Relaxed structures: ZrMoCoSi2

Biaxial strain was applied to ZrMoCoSi2 in the (001) plane. Positive strain is tensile. The atoms and the rest of the lattice relaxed, so that the only stress is the imposed one.

ZrMoCoSi2 (I-4m2), -0.5% biaxial strain in the (001) plane, spin-polarized, relaxed in PBEsol (VASP):
{"group": "I-4m2", "cell": {"a": 3.726, "c": 10.667}, "sites": [["Co", "2c", 0, 0.5, 0.25], ["Mo", "2d", 0, 0.5, 0.75], ["Si", "4e", 0, 0, 0.392], ["Zr", "2a", 0, 0, 0]]}

ZrMoCoSi2 (I-4m2), +0.5% biaxial strain in the (001) plane, spin-polarized, relaxed in PBEsol (VASP):
{"group": "I-4m2", "cell": {"a": 3.763, "c": 10.547}, "sites": [["Co", "2c", 0, 0.5, 0.25], ["Mo", "2d", 0, 0.5, 0.75], ["Si", "4e", 0, 0, 0.3908], ["Zr", "2a", 0, 0, 0]]}

ZrMoCoSi2 (I-4m2), +1% biaxial strain in the (001) plane, spin-polarized, relaxed in PBEsol (VASP):
{"group": "I-4m2", "cell": {"a": 3.782, "c": 10.484}, "sites": [["Co", "2c", 0, 0.5, 0.25], ["Mo", "2d", 0, 0.5, 0.75], ["Si", "4e", 0, 0, 0.3901], ["Zr", "2a", 0, 0, 0]]}

ZrMoCoSi2 (I-4m2), +1% biaxial strain in the (001) plane, other dimensions held, spin-polarized, relaxed in PBEsol (VASP):
{"group": "I-4m2", "cell": {"a": 3.782, "c": 10.607}, "sites": [["Co", "2c", 0, 0.5, 0.25], ["Mo", "2d", 0, 0.5, 0.75], ["Si", "4e", 0, 0, 0.3906], ["Zr", "2a", 0, 0, 0]]}
